Relaxed structures: BeZnSe2

Biaxial strain was applied to BeZnSe2 in the (0001) plane. Positive strain is tensile. Indices refer to the conventional cell of the ordered crystal (R3m). On the cubic axes of the simpler crystal in which Be and Zn aren't told apart, (0001) is of the type {111}. The atoms and the rest of the lattice relaxed, so that the only stress is the imposed one.

BeZnSe2 (R3m), relaxed in PBEsol (VASP):
{"group": "R3m", "cell": {"a": 3.81, "c": 18.751}, "sites": [["Be", "3a", 0, 0, 0.0001], ["Se", "3a", 0, 0, 0.3692], ["Se", "3a", 0, 0, 0.8821], ["Zn", "3a", 0, 0, 0.4986]]}

BeZnSe2 (R3m), +0.5% biaxial strain in the (0001) plane, relaxed in PBEsol (VASP):
{"group": "R3m", "cell": {"a": 3.829, "c": 18.7}, "sites": [["Be", "3a", 0, 0, 0.0002], ["Se", "3a", 0, 0, 0.369], ["Se", "3a", 0, 0, 0.8819], ["Zn", "3a", 0, 0, 0.4989]]}

BeZnSe2 (R3m), +0.5% biaxial strain in the (0001) plane, relaxed in r2SCAN (GPAW):
{"group": "R3m", "cell": {"a": 3.848, "c": 18.779}, "sites": [["Be", "3a", 0, 0, 0.9999], ["Se", "3a", 0, 0, 0.3695], ["Se", "3a", 0, 0, 0.8814], ["Zn", "3a", 0, 0, 0.4992]]}

BeZnSe2 (R3m), +1% biaxial strain in the (0001) plane, relaxed in PBEsol (VASP):
{"group": "R3m", "cell": {"a": 3.848, "c": 18.649}, "sites": [["Be", "3a", 0, 0, 0.0002], ["Se", "3a", 0, 0, 0.3689], ["Se", "3a", 0, 0, 0.8816], ["Zn", "3a", 0, 0, 0.4992]]}

BeZnSe2 (R3m), +1% biaxial strain in the (0001) plane, relaxed in r2SCAN (GPAW):
{"group": "R3m", "cell": {"a": 3.867, "c": 18.732}, "sites": [["Be", "3a", 0, 0, 0.9999], ["Se", "3a", 0, 0, 0.3694], ["Se", "3a", 0, 0, 0.8812], ["Zn", "3a", 0, 0, 0.4995]]}

BeZnSe2 (R3m), +1.5% biaxial strain in the (0001) plane, relaxed in PBEsol (VASP):
{"group": "R3m", "cell": {"a": 3.867, "c": 18.6}, "sites": [["Be", "3a", 0, 0, 0.9997], ["Se", "3a", 0, 0, 0.1186], ["Se", "3a", 0, 0, 0.6312], ["Zn", "3a", 0, 0, 0.5005]]}

BeZnSe2 (R3m), +1.5% biaxial strain in the (0001) plane, relaxed in r2SCAN (GPAW):
{"group": "R3m", "cell": {"a": 3.886, "c": 18.686}, "sites": [["Be", "3a", 0, 0, 0], ["Se", "3a", 0, 0, 0.3693], ["Se", "3a", 0, 0, 0.881], ["Zn", "3a", 0, 0, 0.4998]]}

BeZnSe2 (R3m), +1.5% biaxial strain in the (0001) plane, other dimensions held, relaxed in PBEsol (VASP):
{"group": "R3m", "cell": {"a": 3.867, "c": 18.751}, "sites": [["Be", "3a", 0, 0, 0.9999], ["Se", "3a", 0, 0, 0.1184], ["Se", "3a", 0, 0, 0.631], ["Zn", "3a", 0, 0, 0.5007]]}

BeZnSe2 (R3m), +1.5% biaxial strain in the (0001) plane, other dimensions held, relaxed in r2SCAN (GPAW):
{"group": "R3m", "cell": {"a": 3.886, "c": 18.828}, "sites": [["Be", "3a", 0, 0, 0.9998], ["Se", "3a", 0, 0, 0.3695], ["Se", "3a", 0, 0, 0.8811], ["Zn", "3a", 0, 0, 0.4996]]}
